Relaxed structures: Ca2La2Ru

In Ca2La2Ru, every Ru atom was replaced by Rh or Ir. Each began in the structure of Ca2La2Ru, and the atoms and the lattice relaxed within its symmetry.

Ca2La2Ru (P4/mmm), relaxed in optB88-vdW (Quantum ESPRESSO):
{"group": "P4/mmm", "cell": {"a": 5.493, "c": 5.819}, "sites": [["Ca", "1a", 0, 0, 0], ["Ca", "1c", 0.5, 0.5, 0], ["La", "2e", 0, 0.5, 0.5], ["Ru", "1b", 0, 0, 0.5]]}

Ca2La2Ru (P4/mmm), relaxed in mBEEF (VASP):
{"group": "P4/mmm", "cell": {"a": 5.419, "c": 6.086}, "sites": [["Ca", "1a", 0, 0, 0], ["Ca", "1c", 0.5, 0.5, 0], ["La", "2e", 0, 0.5, 0.5], ["Ru", "1b", 0, 0, 0.5]]}

Ca2La2Ru (P4/mmm), relaxed in r2SCAN+rVV10 (VASP):
{"group": "P4/mmm", "cell": {"a": 5.45, "c": 5.973}, "sites": [["Ca", "1a", 0, 0, 0], ["Ca", "1c", 0.5, 0.5, 0], ["La", "2e", 0, 0.5, 0.5], ["Ru", "1b", 0, 0, 0.5]]}

Ca2La2Ru (P4/mmm), relaxed in vdW-DF-C09 (SIESTA):
{"group": "P4/mmm", "cell": {"a": 5.42, "c": 5.764}, "sites": [["Ca", "1a", 0, 0, 0], ["Ca", "1c", 0.5, 0.5, 0], ["La", "2e", 0, 0.5, 0.5], ["Ru", "1b", 0, 0, 0.5]]}

Ca2La2Rh (P4/mmm), relaxed in PBEsol (our DFT code):
{"group": "P4/mmm", "cell": {"a": 5.494, "c": 5.803}, "sites": [["Ca", "1a", 0, 0, 0], ["Ca", "1c", 0.5, 0.5, 0], ["La", "2e", 0, 0.5, 0.5], ["Rh", "1b", 0, 0, 0.5]]}

Ca2La2Rh (P4/mmm), relaxed in optB88-vdW (Quantum ESPRESSO):
{"group": "P4/mmm", "cell": {"a": 5.592, "c": 5.772}, "sites": [["Ca", "1a", 0, 0, 0], ["Ca", "1c", 0.5, 0.5, 0], ["La", "2e", 0, 0.5, 0.5], ["Rh", "1b", 0, 0, 0.5]]}

Ca2La2Rh (P4/mmm), relaxed in mBEEF (VASP):
{"group": "P4/mmm", "cell": {"a": 5.535, "c": 5.998}, "sites": [["Ca", "1a", 0, 0, 0], ["Ca", "1c", 0.5, 0.5, 0], ["La", "2e", 0, 0.5, 0.5], ["Rh", "1b", 0, 0, 0.5]]}

Ca2La2Rh (P4/mmm), relaxed in r2SCAN+rVV10 (VASP):
{"group": "P4/mmm", "cell": {"a": 5.56, "c": 5.907}, "sites": [["Ca", "1a", 0, 0, 0], ["Ca", "1c", 0.5, 0.5, 0], ["La", "2e", 0, 0.5, 0.5], ["Rh", "1b", 0, 0, 0.5]]}

Ca2La2Ir (P4/mmm), relaxed in PBEsol (our DFT code):
{"group": "P4/mmm", "cell": {"a": 5.548, "c": 5.771}, "sites": [["Ca", "1a", 0, 0, 0], ["Ca", "1c", 0.5, 0.5, 0], ["Ir", "1b", 0, 0, 0.5], ["La", "2e", 0, 0.5, 0.5]]}

Ca2La2Ir (P4/mmm), relaxed in optB88-vdW (Quantum ESPRESSO):
{"group": "P4/mmm", "cell": {"a": 5.628, "c": 5.755}, "sites": [["Ca", "1a", 0, 0, 0], ["Ca", "1c", 0.5, 0.5, 0], ["Ir", "1b", 0, 0, 0.5], ["La", "2e", 0, 0.5, 0.5]]}

Ca2La2Ir (P4/mmm), relaxed in mBEEF (VASP):
{"group": "P4/mmm", "cell": {"a": 5.553, "c": 5.972}, "sites": [["Ca", "1a", 0, 0, 0], ["Ca", "1c", 0.5, 0.5, 0], ["Ir", "1b", 0, 0, 0.5], ["La", "2e", 0, 0.5, 0.5]]}

Ca2La2Ir (P4/mmm), relaxed in r2SCAN+rVV10 (VASP):
{"group": "P4/mmm", "cell": {"a": 5.595, "c": 5.861}, "sites": [["Ca", "1a", 0, 0, 0], ["Ca", "1c", 0.5, 0.5, 0], ["Ir", "1b", 0, 0, 0.5], ["La", "2e", 0, 0.5, 0.5]]}

Ca2La2Ir (P4/mmm), relaxed in vdW-DF-C09 (SIESTA):
{"group": "P4/mmm", "cell": {"a": 5.555, "c": 5.698}, "sites": [["Ca", "1a", 0, 0, 0], ["Ca", "1c", 0.5, 0.5, 0], ["Ir", "1b", 0, 0, 0.5], ["La", "2e", 0, 0.5, 0.5]]}
